Relaxed structures: Fe5Si

Films of Fe5Si were cut with (110) or (101) faces. Each has the bulk's composition, and bare surfaces. The in-plane lattice was held at the bulk's, and all atoms relaxed.

The (110) surface of Fe5Si (P4/mmm), 7.9 Å film, spin-polarized, relaxed in r2SCAN:
24
Lattice="7.9371 0 0 0 4.175 0 0 0 18.917" pbc="T T F"
Si 3.969 0 6.107
Fe 1.389 0 6.372
Fe 6.548 0 6.372
Fe 0 2.087 6.429
Fe 2.707 2.087 6.403
Fe 5.231 2.087 6.403
Fe 0 0 8.4
Fe 2.732 0 8.364
Fe 5.205 0 8.364
Fe 1.392 2.087 8.442
Fe 6.545 2.087 8.442
Si 3.969 2.087 8.487
Si 3.969 0 10.43
Fe 1.392 0 10.475
Fe 6.545 0 10.475
Fe 0 2.087 10.517
Fe 2.732 2.087 10.553
Fe 5.205 2.087 10.553
Fe 0 0 12.488
Fe 2.707 0 12.514
Fe 5.231 0 12.514
Fe 1.389 2.087 12.545
Fe 6.548 2.087 12.545
Si 3.969 2.087 12.81

The (110) surface of Fe5Si (P4/mmm), 7.9 Å film, spin-polarized, relaxed in PBEsol:
24
Lattice="8.24 0 0 0 3.9435 0 0 0 18.917" pbc="T T F"
Si 4.12 0 6.338
Fe 1.434 0 6.473
Fe 6.806 0 6.473
Fe 0 1.972 6.499
Fe 2.826 1.972 6.591
Fe 5.414 1.972 6.591
Fe 0 0 8.437
Fe 2.782 0 8.44
Fe 5.458 0 8.44
Fe 1.398 1.972 8.47
Si 4.12 1.972 8.55
Fe 6.842 1.972 8.47
Fe 1.398 0 10.447
Si 4.12 0 10.367
Fe 6.842 0 10.447
Fe 0 1.972 10.48
Fe 2.782 1.972 10.477
Fe 5.458 1.972 10.477
Fe 2.826 0 12.326
Fe 5.414 0 12.326
Fe 0 0 12.418
Fe 1.434 1.972 12.444
Fe 6.806 1.972 12.444
Si 4.12 1.972 12.579

The (101) surface of Fe5Si (P4/mmm), 10.6 Å film, spin-polarized, relaxed in r2SCAN:
24
Lattice="8.4647 0 0 0 2.9522 0 0 0 22.711" pbc="T T F"
Fe 5.413 0 6.374
Fe 1.124 1.476 6.426
Fe 7.769 0 7.212
Si 3.597 1.476 7.164
Fe 1.879 0 8.126
Fe 5.992 1.476 8.158
Fe 4.219 0 9.041
Fe 0.117 1.476 9.094
Si 2.568 1.476 9.947
Fe 6.798 0 10.005
Fe 0.904 0 10.919
Fe 4.99 1.476 10.863
Fe 3.209 0 11.792
Fe 7.588 1.476 11.848
Fe 5.78 0 12.706
Si 1.545 1.476 12.764
Fe 3.996 1.476 13.617
Fe 8.359 0 13.67
Fe 2.233 0 14.585
Fe 6.586 1.476 14.553
Fe 4.808 0 15.499
Si 0.516 1.476 15.547
Fe 7.165 0 16.337
Fe 2.989 1.476 16.285

The (101) surface of Fe5Si (P4/mmm), 10.6 Å film, spin-polarized, relaxed in PBEsol:
24
Lattice="8.6991 0 0 0 2.7885 0 0 0 22.711" pbc="T T F"
Fe 5.364 0 6.565
Fe 1.011 1.394 6.568
Fe 7.805 0 7.277
Si 3.538 1.394 7.311
Fe 1.792 0 8.246
Fe 6.05 1.394 8.288
Fe 4.252 0 9.133
Fe 8.683 1.394 9.122
Fe 6.922 0 10.036
Si 2.573 1.394 10.067
Fe 0.847 0 10.898
Fe 5.139 1.394 10.902
Fe 3.38 0 11.813
Fe 7.786 1.394 11.809
Si 1.653 1.394 12.644
Fe 6.004 0 12.675
Fe 8.674 0 13.578
Fe 4.243 1.394 13.589
Fe 6.876 1.394 14.423
Fe 2.435 0 14.465
Fe 5.121 0 15.434
Si 0.689 1.394 15.401
Fe 7.562 0 16.146
Fe 3.216 1.394 16.143
